Relaxed structures: SnSi3Ge4

In SnSi3Ge4, every Sn atom was replaced by Zr, Nb, Ta or Pb. Each began in the structure of SnSi3Ge4, and the atoms and the lattice relaxed within its symmetry.

SnSi3Ge4 (Cm), relaxed in r2SCAN (VASP):
{"group": "Cm", "cell": {"a": 14.933, "b": 3.998, "c": 6.939, "beta": 117.5}, "sites": [["Ge", "2a", 0.0101, 0, 0.3411], ["Ge", "2a", 0.2399, 0, 0.8905], ["Ge", "2a", 0.2498, 0.5, 0.432], ["Ge", "2a", 0.4985, 0, 0.8347], ["Si", "2a", 0.0587, 0, 0.7252], ["Si", "2a", 0.0672, 0.5, 0.2337], ["Si", "2a", 0.3118, 0, 0.6484], ["Sn", "2a", 0.314, 0.5, 0.1445]]}

ZrSi3Ge4 (Cm), relaxed in PBE (GPAW):
{"group": "Cm", "cell": {"a": 13.816, "b": 3.904, "c": 5.629, "beta": 90.59}, "sites": [["Ge", "2a", 0.0623, 0.5, 0.3097], ["Ge", "2a", 0.2469, 0, 0.0876], ["Ge", "2a", 0.313, 0.5, 0.4828], ["Ge", "2a", 0.4827, 0.5, 0.817], ["Si", "2a", 0.1471, 0.5, 0.9355], ["Si", "2a", 0.3682, 0, 0.7803], ["Si", "2a", 0.4616, 0.5, 0.2542], ["Zr", "2a", 0.1682, 0, 0.5828]]}

PbSi3Ge4 (Cm), relaxed in PBE (GPAW):
{"group": "Cm", "cell": {"a": 15.217, "b": 4.069, "c": 7.096, "beta": 117.39}, "sites": [["Ge", "2a", 0.0136, 0, 0.3441], ["Ge", "2a", 0.2364, 0, 0.882], ["Ge", "2a", 0.2501, 0.5, 0.4367], ["Ge", "2a", 0.498, 0, 0.8354], ["Pb", "2a", 0.315, 0.5, 0.145], ["Si", "2a", 0.0567, 0, 0.7226], ["Si", "2a", 0.0687, 0.5, 0.2347], ["Si", "2a", 0.3115, 0, 0.6495]]}
